Relaxed structures: Ag9In2Sn

One point defect at a time was put into Ag9In2Sn: Ag vacancy (site 2 of 4); In vacancy; Sn interstitial. The perfect cell has 24 atoms. Its lattice was held, and the atoms relaxed.

A neutral Ag vacancy (site 2 of 4) in Ag9In2Sn (P2/m), 24-atom cell, relaxed in PBEsol:
23
Lattice="5.8577 0 4.1717 -5.8577 0 4.1717 2.9288 -8.7744 0" pbc="T T T"
Ag 1.45 -7.296 2.093
Ag 4.402 -7.294 2.09
Ag 1.462 -4.374 2.059
Ag 4.401 -4.374 2.108
Ag -1.47 -1.491 2.057
Ag 1.47 -1.49 2.072
Sn -2.92 -8.757 4.172
Ag 0.017 -8.762 4.172
Ag 2.896 -5.88 4.172
Ag -2.898 -5.826 4.172
In 5.851 -5.842 4.172
In 0.007 -5.717 4.172
In 2.814 -2.965 4.172
In -2.801 -2.925 4.172
Ag 5.864 -2.928 4.172
Sn -0.017 -0.116 4.172
Ag 2.903 -0.015 4.172
Ag 4.401 -4.374 6.235
Ag 1.45 -7.296 6.25
Ag 4.402 -7.294 6.253
Ag 1.462 -4.374 6.284
Ag -1.47 -1.491 6.287
Ag 1.47 -1.49 6.272

A neutral In vacancy in Ag9In2Sn (P2/m), 24-atom cell, relaxed in PBEsol:
23
Lattice="5.8577 0 4.1717 -5.8577 0 4.1717 2.9288 -8.7744 0" pbc="T T T"
Ag 1.454 -7.299 2.079
Ag 4.395 -7.298 2.104
Ag -1.489 -4.361 2.099
Ag 1.488 -4.354 2.062
Ag -1.493 -1.511 2.11
Ag 1.503 -1.504 2.072
Ag 2.909 -5.85 4.172
Ag -2.926 -5.765 4.172
In -0.029 -5.828 4.172
In 5.87 -5.793 4.172
Ag -0.067 -2.951 4.172
In 2.935 -2.937 4.172
Ag 5.932 -2.913 4.172
Sn -5.818 -0.009 4.172
Ag -2.93 -0.05 4.172
Sn -0.03 -0.05 4.172
Ag 2.94 -0.001 4.172
Ag 4.395 -7.298 6.239
Ag -1.489 -4.361 6.245
Ag -1.493 -1.511 6.234
Ag 1.454 -7.299 6.264
Ag 1.488 -4.354 6.282
Ag 1.503 -1.504 6.271

A neutral Sn interstitial in Ag9In2Sn (P2/m), 24-atom cell, relaxed in PBEsol:
25
Lattice="5.8577 0 4.1717 -5.8577 0 4.1717 2.9288 -8.7744 0" pbc="T T T"
Sn 2.974 -8.549 0.121
Ag 2.925 -5.866 0.967
Ag 1.391 -1.473 1.931
Ag -1.734 -1.355 1.934
Ag 4.895 -7.323 2.024
Ag 0.917 -4.432 1.98
Ag 1.064 -7.364 2.314
Ag -1.611 -6.408 2.868
In 2.861 -3.042 3.559
Sn 2.989 -8.729 3.746
Ag 2.976 -5.86 3.803
Ag -0.319 -2.875 3.753
Ag 3.193 -0.206 3.756
Ag 5.734 -2.713 4.231
Ag -2.884 -0.232 4.253
In -2.95 -3.143 4.435
In 5.544 -6.241 4.48
In 0.404 -5.601 4.489
Ag 3.948 -4.081 5.871
Ag 1.884 -7.537 5.978
Sn 1.379 -2.679 5.994
Ag -1.173 -1.512 6.046
Ag 1.597 -0.042 6.004
Ag -1.011 -4.377 6.419
Ag 1.635 -5.13 7.08
